Relaxed structures: GaBi

Hydrostatic pressure was applied to GaBi. The atoms and the lattice relaxed at each pressure.

GaBi (I4/m), at 1 GPa, relaxed in r2SCAN (VASP):
{"group": "I4/m", "cell": {"a": 11.27, "c": 3.224}, "sites": [["Bi", "8h", 0.1294, 0.8485, 0], ["Ga", "8h", 0.0873, 0.3862, 0]]}

GaBi (I4/m), at 1 GPa, relaxed in PBEsol (VASP):
{"group": "I4/m", "cell": {"a": 11.119, "c": 3.214}, "sites": [["Bi", "8h", 0.1246, 0.8411, 0], ["Ga", "8h", 0.0859, 0.3825, 0]]}

GaBi (I4/m), at 2 GPa, relaxed in r2SCAN (VASP):
{"group": "I4/m", "cell": {"a": 11.195, "c": 3.208}, "sites": [["Bi", "8h", 0.1294, 0.8477, 0], ["Ga", "8h", 0.0879, 0.3864, 0]]}

GaBi (I4/m), at 2 GPa, relaxed in PBEsol (VASP):
{"group": "I4/m", "cell": {"a": 11.055, "c": 3.199}, "sites": [["Bi", "8h", 0.1249, 0.841, 0], ["Ga", "8h", 0.0862, 0.3828, 0]]}

GaBi (I4/m), at 3 GPa, relaxed in r2SCAN (VASP):
{"group": "I4/m", "cell": {"a": 11.118, "c": 3.198}, "sites": [["Bi", "8h", 0.1303, 0.8479, 0], ["Ga", "8h", 0.0913, 0.3888, 0]]}

GaBi (I4/m), at 3 GPa, relaxed in PBEsol (VASP):
{"group": "I4/m", "cell": {"a": 10.998, "c": 3.184}, "sites": [["Bi", "8h", 0.1251, 0.8407, 0], ["Ga", "8h", 0.0861, 0.3827, 0]]}

GaBi (I4/m), at 4 GPa, relaxed in r2SCAN (VASP):
{"group": "I4/m", "cell": {"a": 11.052, "c": 3.186}, "sites": [["Bi", "8h", 0.1307, 0.8478, 0], ["Ga", "8h", 0.0931, 0.39, 0]]}

GaBi (I4/m), at 4 GPa, relaxed in PBEsol (VASP):
{"group": "I4/m", "cell": {"a": 10.945, "c": 3.168}, "sites": [["Bi", "8h", 0.1251, 0.8405, 0], ["Ga", "8h", 0.0862, 0.3827, 0]]}
